Crystal record: CoPd3SiGe3 (Pm)

CoPd3SiGe3 was built from CoNi3SiGe3 (Pm; itself made from NiGe by substitution) by replacing Ni by Pd.

Method
We optimised the atoms and lattice with plane-wave PBEsol in VASP, keeping the symmetry. For comparison we relaxed it with the machine-learned potential MACE-MPA-0.

Computing times, on virtual CPUs of a shared server
Method | k-points | One run
PBEsol (VASP) | 8×12×7 | 2.9 min on 6 CPUs
revTPSS (VASP) | 8×12×7 | 3.5 min on 12 CPUs
MACE-MPA-0 | n/a | under 1 s on 1 CPU
One run is the wall time to compute the 8-atom cell from scratch, at fixed geometry with those k-points, plus any analysis of its bands, orbitals and charges, which differs between methods.

The density of states is a broadened average over interpolated bands, and can be 20% or more from the value at the Fermi level itself. The properties listed below are for a state with no moment on Co.

Structure
The crystal is monoclinic (Pm). Its primitive cell in POSCAR format:
CoPd3SiGe3
1.0
5.6022 0 0.0146
0 3.4111 0
0.0158 0 6.1441
Si Co Pd Ge
1 1 3 3
Direct
0.3304 0.5 0.9076
0.4976 0 0.6995
0.4949 0.5 0.308
0.018 0 0.8127
0.0049 0.5 0.1854
0.6743 0 0.0595
0.1893 0 0.4341
0.7906 0.5 0.5932

Properties
Property | PBEsol | MACE-MPA-0
Formation energy (eV/atom) | −0.489 | −0.425
Volume per atom (Å³) | 14.68 | 15.16
Bulk modulus (GPa) | n/a | 130
Density of states at E_F (states/eV per atom) | 0.29 | n/a

It has no band gap in PBEsol, and the states at the Fermi level are mainly Co d and Pd d.

Stability
At 0 K, MACE-MPA-0 finds no imaginary vibration in a supercell of 16 atoms.